Relaxed structures: HfZr2TiO8

A uniaxial stress strained HfZr2TiO8 along [001]. Positive strain is tensile. Indices refer to the conventional cell of the ordered crystal (Pm). The atoms and the rest of the lattice relaxed, so that the only stress is the imposed one.

HfZr2TiO8 (Pm), -1% uniaxial strain along [001], relaxed in PBEsol (VASP):
{"group": "Pm", "cell": {"a": 6.385, "b": 3.954, "c": 9.368, "beta": 90.03}, "sites": [["Hf", "1b", 0.0008, 0.5, 0.65], ["O", "1a", 0.2462, 0, 0.2436], ["O", "1a", 0.5003, 0, 0.9022], ["O", "1a", 0.7488, 0, 0.2474], ["O", "1a", 0.9995, 0, 0.5944], ["O", "1b", 0.0017, 0.5, 0.4278], ["O", "1b", 0.2608, 0.5, 0.7583], ["O", "1b", 0.5012, 0.5, 0.0674], ["O", "1b", 0.7413, 0.5, 0.759], ["Ti", "1b", 0.5009, 0.5, 0.8593], ["Zr", "1a", 0.4992, 0, 0.1265], ["Zr", "1a", 0.9993, 0, 0.3642]]}

HfZr2TiO8 (Pm), -0.5% uniaxial strain along [001], relaxed in PBEsol (VASP):
{"group": "Pm", "cell": {"a": 6.365, "b": 3.949, "c": 9.415, "beta": 90.05}, "sites": [["Hf", "1b", 0.0006, 0.5, 0.6497], ["O", "1a", 0.2462, 0, 0.2433], ["O", "1a", 0.4999, 0, 0.9027], ["O", "1a", 0.7486, 0, 0.2477], ["O", "1a", 0.9987, 0, 0.5938], ["O", "1b", 0.0028, 0.5, 0.4282], ["O", "1b", 0.2605, 0.5, 0.7583], ["O", "1b", 0.5019, 0.5, 0.067], ["O", "1b", 0.7411, 0.5, 0.759], ["Ti", "1b", 0.5008, 0.5, 0.8596], ["Zr", "1a", 0.4993, 0, 0.1263], ["Zr", "1a", 0.9996, 0, 0.3644]]}

HfZr2TiO8 (Pm), +0.5% uniaxial strain along [001], relaxed in PBEsol (VASP):
{"group": "Pm", "cell": {"a": 6.326, "b": 3.94, "c": 9.51, "beta": 90.06}, "sites": [["Hf", "1b", 0.0004, 0.5, 0.649], ["O", "1a", 0.2464, 0, 0.2435], ["O", "1a", 0.4997, 0, 0.9038], ["O", "1a", 0.7486, 0, 0.2478], ["O", "1a", 0.998, 0, 0.5927], ["O", "1b", 0.0034, 0.5, 0.4289], ["O", "1b", 0.2603, 0.5, 0.7583], ["O", "1b", 0.5022, 0.5, 0.0662], ["O", "1b", 0.7411, 0.5, 0.7591], ["Ti", "1b", 0.5008, 0.5, 0.8601], ["Zr", "1a", 0.4993, 0, 0.126], ["Zr", "1a", 0.9997, 0, 0.3647]]}

HfZr2TiO8 (Pm), +1% uniaxial strain along [001], relaxed in PBEsol (VASP):
{"group": "Pm", "cell": {"a": 6.306, "b": 3.936, "c": 9.557, "beta": 90.07}, "sites": [["Hf", "1b", 0.0003, 0.5, 0.6487], ["O", "1a", 0.2465, 0, 0.2436], ["O", "1a", 0.4995, 0, 0.9043], ["O", "1a", 0.7487, 0, 0.2478], ["O", "1a", 0.9977, 0, 0.5922], ["O", "1b", 0.0037, 0.5, 0.4292], ["O", "1b", 0.2602, 0.5, 0.7582], ["O", "1b", 0.5023, 0.5, 0.0658], ["O", "1b", 0.7411, 0.5, 0.7591], ["Ti", "1b", 0.5007, 0.5, 0.8604], ["Zr", "1a", 0.4994, 0, 0.1258], ["Zr", "1a", 0.9998, 0, 0.3649]]}

HfZr2TiO8 (Pm), +1% uniaxial strain along [001], other dimensions held, relaxed in PBEsol (VASP):
{"group": "Pm", "cell": {"a": 6.345, "b": 3.945, "c": 9.557, "beta": 90.06}, "sites": [["Hf", "1b", 0.0001, 0.5, 0.649], ["O", "1a", 0.248, 0, 0.245], ["O", "1a", 0.5, 0, 0.9046], ["O", "1a", 0.7503, 0, 0.2464], ["O", "1a", 0.9991, 0, 0.5923], ["O", "1b", 0.0013, 0.5, 0.4294], ["O", "1b", 0.26, 0.5, 0.7583], ["O", "1b", 0.5005, 0.5, 0.0657], ["O", "1b", 0.7406, 0.5, 0.7587], ["Ti", "1b", 0.5004, 0.5, 0.8599], ["Zr", "1a", 0.4996, 0, 0.1262], ["Zr", "1a", 0, 0, 0.3645]]}
